Na2LiInCl6 (R3)

This crystal was built from Na2LiInBr6 (R3) by replacing Br by Cl.

Our DFT code relaxed the cell in r2SCAN, with our DFT code's soft PAW datasets, plane waves to 500 eV, Gaussian smearing of 0.02 eV. That geometry also served for the hybrid HSE06 (our DFT code). A copy was also relaxed with PBEsol (our DFT code).

Computing times, on virtual CPUs of a shared AMD EPYC server
Method | k-points | One run
r2SCAN (our DFT code) | 4×4×4 | 39 s on 1 CPU
PBEsol (our DFT code) | 4×4×4 | 22 s on 1 CPU
r2SCAN+D3(BJ)-ATM (our DFT code) | 4×4×4 | 18 s on 1 CPU
TASK (GPAW) | 4×4×4 | not given
RS-DDH (VASP) | 3×3×3 | not given
HSE06 (our DFT code) | 3×3×3 | 44 s on 1 CPU
HSE06+BSE (VASP) | 4×4×4 | not given
One run is the wall time to compute the 10-atom cell from scratch, at fixed geometry with those k-points, plus any analysis of its bands, orbitals and charges, which differs between methods. One run of RS-DDH (VASP) leaves out the run for its permittivity. The time of a method with +BSE in its name includes its semilocal bands and screening, but not the run whose gap it borrows.

Method | Band gap (eV) | Formation energy (eV/atom) | Volume per atom (Å³) | Mean static permittivity
r2SCAN | 4.56 | −1.814 | 25.17 | 6.3
HSE06 | 5.36 | n/a | n/a | n/a
PBEsol | 3.90 | −1.596 | 25.18 | 6.3

In r2SCAN the gap is indirect; the valence edge is mainly Cl p; the conduction edge is mainly In s and Cl p. The hybrid RS-DDH in the program VASP disagrees on the band gap, giving 7.20 eV. Local-orbital LDA in the program SIESTA disagrees on the volume per atom, giving 23.06 Å³. Excitons were added by the Bethe-Salpeter equation (HSE06+BSE, in VASP), on PBEsol bands moved rigidly to the gap of HSE06. In tests, such excitons' binding energies lay up to 35% above those of published calculations. The ions are held still. In a polar crystal their screening weakens the real binding, at times severalfold if it is well under 1 eV. The equation's k-mesh and limited bands can put its refractive index 5% off, or 10% near the absorption edge. HSE06's gap is often 1 to 3 eV too narrow in a wide-gap crystal, and about 1 eV in a thin film, which puts the excitons too low by as much, and an index up to 15% too high. In HSE06+BSE, the lowest direct exciton's binding energy is 1.70 eV, the lowest bright exciton's energy is 4.06 eV and the mean refractive index at 589 nm is 1.82. The binding energy counts from the smallest direct gap, and that exciton is dark or weak.

At 0 K, r2SCAN finds no imaginary vibration at the zone centre.

The crystal is trigonal (R3). Its primitive cell in JSON:
{"lattice_angstrom": [[3.3031, 1.907, 6.6592], [-3.3031, 1.907, 6.6592], [0.0, -3.814, 6.6592]], "species": ["Li", "Na", "Na", "Cl", "Cl", "Cl", "Cl", "Cl", "Cl", "In"], "fractional": [[0.8234, 0.8234, 0.8234], [0.9987, 0.9987, 0.9987], [0.5003, 0.5003, 0.5003], [0.928, 0.2256, 0.5731], [0.2256, 0.5731, 0.928], [0.5731, 0.928, 0.2256], [0.0804, 0.7987, 0.4135], [0.7987, 0.4135, 0.0804], [0.4135, 0.0804, 0.7987], [0.1757, 0.1757, 0.1757]]}